Crystal record: TaNbPt6 (P4/mmm)

TaNbPt6 was built from TaNbCo6 (P4/mmm; itself made from TaCo3 by substitution) by replacing Co by Pt.

PBE: plane-wave DFT (VASP), gave the structure
PET-OMat-S: machine-learned potential, relaxed for itself

Computing times, on virtual CPUs of a shared server
Method | k-points | One run
PBE (VASP) | 10×10×5 | not given
r2SCAN (Quantum ESPRESSO) | 10×10×5 | 7.2 min on 16 CPUs
PET-OMat-S | n/a | under 1 s on 1 CPU
One run is the wall time to compute the 8-atom cell from scratch, at fixed geometry with those k-points, plus any analysis of its bands, orbitals and charges, which differs between methods.

The density of states is a broadened average over interpolated bands, and can be 20% or more from the value at the Fermi level itself.

The crystal is tetragonal, P4/mmm (No. 123), with a = 3.997 Å, c = 7.997 Å. Its sites are Pt 1c (1/2, 1/2, 0), 4i (0, 1/2, 0.248), 1d (1/2, 1/2, 1/2); Nb 1b (0, 0, 1/2); Ta 1a (0, 0, 0).

At 0 K, PET-OMat-S finds no imaginary vibration in a supercell of 32 atoms.

Formation energy (eV/atom): PBE gives −0.530, PET-OMat-S gives −0.559
Volume per atom (Å³): PBE gives 15.97, PET-OMat-S gives 15.98
Bulk modulus (GPa): PET-OMat-S gives 258
Density of states at E_F (states/eV per atom): PBE gives 1.30

It has no band gap in PBE, and the states at the Fermi level are mainly Pt d, Nb d and Ta d.